Relaxed structures: Y2VO5

In Y2VO5, one V atom in 4 was replaced by P, Ca or Rh. All runs used one cell of 32 atoms, in which the atoms and the lattice relaxed.

P substituting for V in Y2VO5 (C2/c), 1 in 4, spin-polarized, relaxed in r2SCAN:
32
Lattice="0.0396 -6.7623 -0.0355 -7.524 3.4237 0.0015 -2.0037 3.3478 -8.7375" pbc="T T T"
O -5.263 0.489 -8.494
Y -2.707 -1.82 -8.436
O -2.811 2.643 -7.825
O -8.868 3.286 -7.439
O -7.543 -1.028 -7.235
V -5.802 -0.633 -7.229
Y -4.932 2.386 -7.234
O -4.595 -2.062 -7.092
P -8.464 2.72 -6.069
O -1.842 -1.974 -5.937
O -6.98 2.397 -5.915
Y -1.754 -4.283 -5.806
O -5.117 0.235 -5.738
O -3.902 2.728 -5.194
O -1.394 0.298 -4.976
Y -4.075 -1.677 -4.778
Y -5.459 1.722 -3.962
O -8.126 -0.565 -3.925
O -5.617 -2.675 -3.618
O -4.416 -0.127 -3.067
O -2.759 -2.345 -2.957
Y -7.74 4.199 -2.959
O -7.485 1.995 -2.806
V -1.11 -2.83 -2.63
O -4.842 2.152 -1.682
V -3.671 0.708 -1.57
Y -4.576 -2.308 -1.548
O -1.925 1.128 -1.534
O -0.42 -3.355 -1.097
O -6.68 -2.668 -0.949
Y -6.72 1.828 -0.354
O -4.216 -0.414 -0.287

P substituting for V in Y2VO5 (C2/c), 1 in 4, spin-polarized, relaxed in PBEsol:
32
Lattice="0.0403 -6.7258 -0.035 -7.4746 3.4064 -0.0134 -2.0081 3.3304 -8.69" pbc="T T T"
Y -2.7 -1.794 -8.382
O -5.265 0.493 -8.447
O -2.807 2.628 -7.79
O -8.813 3.288 -7.412
O -7.491 -1.029 -7.232
V -5.772 -0.629 -7.19
Y -4.903 2.369 -7.191
O -4.579 -2.053 -7.035
P -8.417 2.701 -6.041
O -1.846 -1.987 -5.928
O -6.926 2.379 -5.874
Y -1.751 -4.283 -5.787
O -5.061 0.242 -5.726
O -3.883 2.713 -5.17
O -1.417 0.282 -4.921
Y -4.047 -1.676 -4.756
O -8.074 -0.575 -3.947
Y -5.446 1.727 -3.945
O -5.59 -2.659 -3.608
O -2.76 -2.295 -2.956
O -4.442 -0.13 -3.029
Y -7.701 4.186 -2.944
O -7.426 1.999 -2.768
V -1.11 -2.824 -2.639
O -4.791 2.151 -1.714
Y -4.545 -2.29 -1.56
V -3.663 0.703 -1.575
O -1.947 1.137 -1.512
O -0.406 -3.354 -1.081
O -6.641 -2.65 -0.958
Y -6.696 1.818 -0.397
O -4.164 -0.411 -0.3

Ca substituting for V in Y2VO5 (C2/c), 1 in 4, spin-polarized, relaxed in r2SCAN:
32
Lattice="-0.0065 -6.9284 -0.0016 -7.6281 3.4571 -0.0668 -2.0742 3.4602 -8.8655" pbc="T T T"
Y -2.802 -1.81 -8.421
O -5.454 0.29 -8.397
O -9.475 3.55 -8.017
O -2.868 2.798 -7.947
Y -5.005 2.411 -7.454
O -7.659 -1.177 -7.354
O -4.998 -2.222 -7.345
V -5.985 -0.822 -7.206
Ca -8.497 2.99 -6.165
O -2.392 -2.052 -6.101
O -6.53 2.206 -6.004
Y -1.903 -4.214 -5.87
O -5.487 -0.258 -5.692
O -3.994 2.713 -5.292
Y -4.156 -1.906 -4.806
O -1.387 1.005 -4.598
O -8.016 0.037 -4.264
Y -5.589 1.804 -4.146
O -5.703 -2.836 -3.497
O -4.373 -0.076 -3.258
O -2.774 -2.474 -2.969
V -1.059 -2.639 -2.868
Y -7.835 -2.3 -2.941
O -7.74 2.259 -2.708
V -3.713 0.569 -1.748
O -0.565 -3.622 -1.583
O -4.894 1.979 -1.592
Y -4.682 -2.68 -1.475
O -2.043 1.042 -1.446
O -6.744 -2.708 -0.848
O -4.059 -0.724 -0.54
Y -6.969 1.765 -0.394

Ca substituting for V in Y2VO5 (C2/c), 1 in 4, spin-polarized, relaxed in PBEsol:
32
Lattice="0.0127 -6.8669 -0.0187 -7.6024 3.4474 -0.0536 -2.0694 3.4134 -8.7878" pbc="T T T"
Y -2.797 -1.798 -8.357
O -5.445 0.351 -8.367
O -1.885 0.096 -7.874
O -2.868 2.777 -7.885
Y -4.976 2.394 -7.36
O -4.938 -2.195 -7.279
O -7.643 -1.174 -7.322
V -5.956 -0.776 -7.133
O -2.334 -2.057 -6.067
Ca -8.458 2.992 -6.124
O -6.519 2.186 -5.943
Y -1.854 -4.198 -5.841
O -5.369 -0.211 -5.617
O -3.98 2.674 -5.256
Y -4.111 -1.913 -4.819
O -1.4 0.962 -4.553
O -7.938 -0.003 -4.222
Y -5.582 1.768 -4.126
O -5.653 -2.812 -3.482
O -4.277 -0.078 -3.196
O -2.766 -2.459 -2.952
V -1.044 -2.65 -2.853
Y -7.766 -2.269 -2.94
O -7.671 2.234 -2.667
V -3.736 0.581 -1.698
O -0.581 -3.658 -1.565
O -4.853 1.968 -1.558
Y -4.645 -2.623 -1.471
O -2.074 0.972 -1.472
O -6.704 -2.661 -0.856
O -4.142 -0.621 -0.5
Y -6.965 1.789 -0.372
